Nb4Mn5Al (P4/mmm)

The starting structure is a calculated one from the Alexandria database (agm006121525).

Method
The geometry is from PBEsol (our DFT code, 420 eV cutoff) under symmetry constraints. Single-point runs followed with the hybrid HSE06 (our DFT code) and r2SCAN (VASP). Values from the machine-learned potential MACE-MPA-0 follow a separate relaxation.

Computing times, on virtual CPUs of a shared AMD EPYC server
Method | k-points | One run
PBEsol (our DFT code) | 10×10×2 | 56 s on 1 CPU
r2SCAN (VASP) | 10×10×2 | not given
HSE06 (our DFT code) | 10×10×2 | 3.5 min on 8 CPUs
MACE-MPA-0 | n/a | under 1 s on 1 CPU
PBEsol+DMFT (w2dynamics) | 12×12×2 | not given
One run is the wall time to compute the 10-atom cell from scratch, at fixed geometry with those k-points, plus any analysis of its bands, orbitals and charges, which differs between methods. DMFT's k-points and times are for primitive cells, which can have fewer atoms, and one run covers its bands and all the iterations of its loop.

The formation energy's elemental references include antiferromagnetic fcc Mn. HSE06 tends to make a metal's bands too wide and its moments too large, so a GGA is often nearer to measurement. The density of states is a broadened average over interpolated bands, and can be 20% or more from the value at the Fermi level itself. Bulk Nb4Mn5Al was computed with parallel spins. At its relaxed geometry under PBEsol, one antiparallel start ends within 15 meV per magnetic atom, so the true order is left open.

Structure
The crystal is tetragonal (P4/mmm). Its primitive cell in extended XYZ format, in Å:
10
Lattice="3.0249 0 0 0 3.0249 0 0 0 14.8298" pbc="T T T"
Al 0 0 7.415
Mn 1.512 1.512 0
Mn 1.512 1.512 3.015
Mn 1.512 1.512 11.815
Mn 1.512 1.512 5.986
Mn 1.512 1.512 8.844
Nb 0 0 1.522
Nb 0 0 13.308
Nb 0 0 4.576
Nb 0 0 10.254

Stability
At 0 K, PBEsol finds no imaginary vibration at the zone centre.

Properties
Formation energy (eV/atom): PBEsol gives −0.155, MACE-MPA-0 gives −0.176
Spin moment per atom (μB): PBEsol gives 0.12, HSE06 gives 0.57, r2SCAN gives 0.18
Volume per atom (Å³): PBEsol gives 13.57, MACE-MPA-0 gives 14.25
Bulk modulus (GPa): PBEsol gives 220, MACE-MPA-0 gives 195
Density of states at E_F (states/eV per atom): PBEsol gives 0.87, HSE06 gives 0.31, r2SCAN gives 0.57
Shear modulus (GPa): PBEsol gives 88, MACE-MPA-0 gives 84

It has no band gap in PBEsol, and the states at the Fermi level are mainly Mn d. It has none in HSE06 either. Dynamical mean-field theory (PBEsol+DMFT in w2dynamics; U = 6 eV and J = 0.76 eV on Mn d; U = 3 eV and J = 0.48 eV on Nb d) describes the paramagnet at 600 K. Such results depend on U and J. The paramagnet is a Fermi liquid. It has a mass enhancement of 1.5 and unscreened d moments of up to 0.7 μB.